Crystal record: Na4Li4HfZrO8 (P-1)

Na4Li4HfZrO8 was built from Na2Li2HfO4 (C2/m) by replacing 50% of the Hf by Sn in an ordered pattern, then replacing Sn by Zr.

Method
Structure relaxed by r2SCAN in the program VASP. Also run on that structure: the hybrid HSE06 (VASP). Relaxed separately: PBEsol (VASP).

Computing times, on virtual CPUs of a shared Intel Xeon server
Method | k-points | One run
r2SCAN (VASP) | 4×4×4 | 4.1 min on 4 CPUs
PBEsol (VASP) | 4×4×4 | 3.7 min on 2 CPUs
LAK (VASP) | 4×4×4 | 30 min on 4 CPUs
M08-SO (VASP) | 2×2×2 | 5.8 min on 8 CPUs
HSE06 (VASP) | 2×2×2 | 4.7 min on 8 CPUs
HSE06+BSE (VASP) | 4×4×4 | 40 min on 16 CPUs
One run is the wall time to compute the 18-atom cell from scratch, at fixed geometry with those k-points, plus any analysis of its bands, orbitals and charges, which differs between methods. The time of a method with +BSE in its name includes its semilocal bands and screening, but not the run whose gap it borrows.

Properties
Property | r2SCAN | HSE06 | PBEsol
Band gap (eV) | 3.99 | 5.01 | 3.39
Formation energy (eV/atom) | −2.587 | n/a | −2.396
Volume per atom (Å³) | 11.89 | n/a | 11.95
Harmonic-mean electron mass (m_e) | 0.631 | n/a | 0.571

In r2SCAN the gap is direct; the valence edge is mainly O p. M08-SO typically makes a semiconductor's gap 1.7 eV too wide. The hybrid M08-SO in the program VASP disagrees on the band gap, giving 6.87 eV. Excitons were added by the Bethe-Salpeter equation (HSE06+BSE, in VASP), on PBEsol bands moved rigidly to the gap of HSE06. In tests, such excitons' binding energies lay up to 35% above those of published calculations. The ions are held still. In a polar crystal their screening weakens the real binding, at times severalfold if it is well under 1 eV. The equation's k-mesh and limited bands can put its refractive index 5% off, or 10% near the absorption edge. HSE06's gap is often 1 to 3 eV too narrow in a wide-gap crystal, and about 1 eV in a thin film, which puts the excitons too low by as much, and an index up to 15% too high. In HSE06+BSE, the lowest direct exciton's binding energy is 0.75 eV and the mean refractive index at 589 nm is 1.91. The binding energy counts from the smallest direct gap, and that exciton is dark or weak.

Stability
At 0 K, the machine-learned potential MACE-MPA-0 finds no imaginary vibration at the zone centre.

Structure
{"space_group": "P-1 (No. 2)", "abc_angstrom": [5.686, 6.367, 6.412], "angles": [104.63, 106.4, 91.95], "sites": [["Li", "2i", 0.0698, 0.3834, 0.8634], ["Li", "2i", 0.0696, 0.384, 0.3653], ["O", "2i", 0.872, 0.305, 0.0447], ["O", "2i", 0.1271, 0.6973, 0.4559], ["O", "2i", 0.2393, 0.1138, 0.8357], ["O", "2i", 0.239, 0.114, 0.3413], ["Na", "2i", 0.5661, 0.2188, 0.6957], ["Na", "2i", 0.5664, 0.2186, 0.1971], ["Zr", "1a", 0, 0, 0], ["Hf", "1b", 0, 0, 0.5]]}